Relaxed structures: Zr3Ag

One point defect at a time was put into Zr3Ag: Zr vacancy (site 2 of 2); O interstitial. The perfect cell has 32 atoms. Its lattice was held, and the atoms relaxed.

Zr3Ag (Pm-3m), relaxed in r2SCAN:
{"group": "Pm-3m", "cell": {"a": 4.399}, "sites": [["Ag", "1a", 0, 0, 0], ["Zr", "3c", 0, 0.5, 0.5]]}

A neutral Zr vacancy (site 2 of 2) in Zr3Ag (Pm-3m), 32-atom cell, relaxed in r2SCAN:
{"group": "Fmmm", "cell": {"a": 8.797, "b": 17.594, "c": 17.594}, "sites": [["Ag", "16j", 0.25, 0.25, 0.1228], ["Ag", "16n", 0.2478, 0, 0.3739], ["Zr", "4a", 0, 0, 0], ["Zr", "8c", 0, 0.25, 0.25], ["Zr", "8h", 0, 0.2458, 0.5], ["Zr", "8i", 0, 0, 0.2432], ["Zr", "16k", 0.25, 0.1263, 0.25], ["Zr", "16m", 0, 0.119, 0.3749], ["Zr", "16m", 0, 0.1276, 0.1209], ["Zr", "16o", 0.2424, 0.1183, 0.5]]}

A neutral Zr vacancy (site 2 of 2) in Zr3Ag (Pm-3m), 32-atom cell, relaxed in PBEsol:
{"group": "Fmmm", "cell": {"a": 8.686, "b": 17.373, "c": 17.373}, "sites": [["Ag", "16j", 0.25, 0.25, 0.1219], ["Ag", "16n", 0.2479, 0, 0.127], ["Zr", "4b", 0, 0, 0.5], ["Zr", "8c", 0, 0.25, 0.25], ["Zr", "8h", 0, 0.2468, 0], ["Zr", "8i", 0, 0, 0.2559], ["Zr", "16k", 0.25, 0.127, 0.25], ["Zr", "16m", 0, 0.1196, 0.1249], ["Zr", "16m", 0, 0.1272, 0.3793], ["Zr", "16o", 0.2399, 0.1169, 0]]}

A neutral O interstitial in Zr3Ag (Pm-3m), 32-atom cell, relaxed in r2SCAN:
{"group": "I4/mmm", "cell": {"a": 12.441, "c": 8.797}, "sites": [["Ag", "16n", 0, 0.2482, 0.2479], ["O", "2a", 0, 0, 0], ["Zr", "4d", 0, 0.5, 0.25], ["Zr", "4e", 0, 0, 0.2607], ["Zr", "8f", 0.25, 0.25, 0.25], ["Zr", "8h", 0.1271, 0.1271, 0.5], ["Zr", "8h", 0.1274, 0.1274, 0], ["Zr", "16l", 0.1241, 0.3752, 0.5]]}

A neutral O interstitial in Zr3Ag (Pm-3m), 32-atom cell, relaxed in PBEsol:
{"group": "I4/mmm", "cell": {"a": 12.284, "c": 8.686}, "sites": [["Ag", "16n", 0, 0.2483, 0.2475], ["O", "2a", 0, 0, 0], ["Zr", "4d", 0, 0.5, 0.25], ["Zr", "4e", 0, 0, 0.2599], ["Zr", "8f", 0.25, 0.25, 0.25], ["Zr", "8h", 0.1271, 0.1271, 0.5], ["Zr", "8h", 0.1276, 0.1276, 0], ["Zr", "16l", 0.1235, 0.3748, 0.5]]}
